Crystal record: Ti2Ta3V3 (Immm)

This crystal was built from Ti2Ta3Nb3 (Immm) by replacing Nb by V.

The geometry is from r2SCAN (VASP, 500 eV cutoff) under symmetry constraints. Single-point runs followed with RPA@r2SCAN (VASP). Values from PBEsol (VASP) and the machine-learned potential SevenNet-0 follow a separate relaxation.

Computing times, on virtual CPUs of a shared Intel Xeon server
Method | k-points | One run
r2SCAN (VASP) | 12×12×12 | 3.3 min on 16 CPUs
PBEsol (VASP) | 12×12×12 | 1.7 min on 12 CPUs
RPA@r2SCAN (VASP) | n/a | 5.2 h on 16 CPUs
SevenNet-0 | n/a | under 1 s on 1 CPU
One run is the wall time to compute the 8-atom cell from scratch, at fixed geometry with those k-points, plus any analysis of its bands, orbitals and charges, which differs between methods. The RPA's time for a cell covers about twenty starts of its program, on the primitive cell and several k-meshes, which count as one run.

The RPA's numerical error is about 5 meV per atom in a crystal with a clear gap and 15 in one without, or at times three times that, so it doesn't resolve smaller differences. The density of states is a broadened average over interpolated bands, and can be 20% or more from the value at the Fermi level itself.

Property | r2SCAN | PBEsol | RPA@r2SCAN | SevenNet-0
Formation energy (eV/atom) | 0.045 | 0.043 | 0.051 | −0.009
Volume per atom (Å³) | 16.09 | 15.61 | n/a | 16.11
Bulk modulus (GPa) | n/a | n/a | n/a | 183
Density of states at E_F (states/eV per atom) | 1.45 | 1.58 | n/a | n/a

It has no band gap in r2SCAN, and the states at the Fermi level are mainly V d and Ti d.

At 0 K, SevenNet-0 finds no imaginary vibration in a supercell of 64 atoms. In r2SCAN it is unstable against its elements.

The crystal is orthorhombic (Immm). Its primitive cell in extended XYZ format, in Å:
8
Lattice="-3.1742 0 0 0 4.4487 0 1.5871 -2.2243 -9.1136" pbc="T T T"
Ti -1.587 2.224 -4.786
Ti 0 0 -4.328
V -1.587 2.224 0
V 0 2.224 -6.952
V -1.587 0 -2.161
Ta 0 0 0
Ta 0 2.224 -2.27
Ta -1.587 0 -6.844